Crystal record: Ga2AlNBi2 (I-4m2)

This crystal was built from Ga2AlPAs2 (I-4m2; itself made from GaAs by substitution) by replacing P by N, then replacing As by Bi.

PBE: plane-wave DFT (VASP), gave the structure

Computing times, on virtual CPUs of a shared server
Method | k-points | One run
PBE (VASP) | 10×10×10 | 2.6 min on 2 CPUs
r2SCAN (VASP) | 10×10×10 | 5.4 min on 4 CPUs
One run is the wall time to compute the 6-atom cell from scratch, at fixed geometry with those k-points, plus any analysis of its bands, orbitals and charges, which differs between methods.

A machine-learned potential finds that this structure, once disturbed, distorts and gains at least 154 meV per atom. The density of states is a broadened average over interpolated bands, and can be 20% or more from the value at the Fermi level itself.

The crystal is tetragonal, I-4m2 (No. 119), with a = 3.936 Å, c = 19.050 Å. Its sites are Al 2a (0, 0, 0); N 2c (0, 1/2, 1/4); Ga 4e (0, 0, 0.2954); Bi 4f (1/2, 0, 0.0983).

Property | PBE
Formation energy (eV/atom) | 0.304
Volume per atom (Å³) | 24.60
Density of states at E_F (states/eV per atom) | 0.43

It has no band gap in PBE. The machine-learned potential PET-MAD-S 1.6 has no result, as it relaxes the crystal to another structure.

In PBE it is unstable against its elements.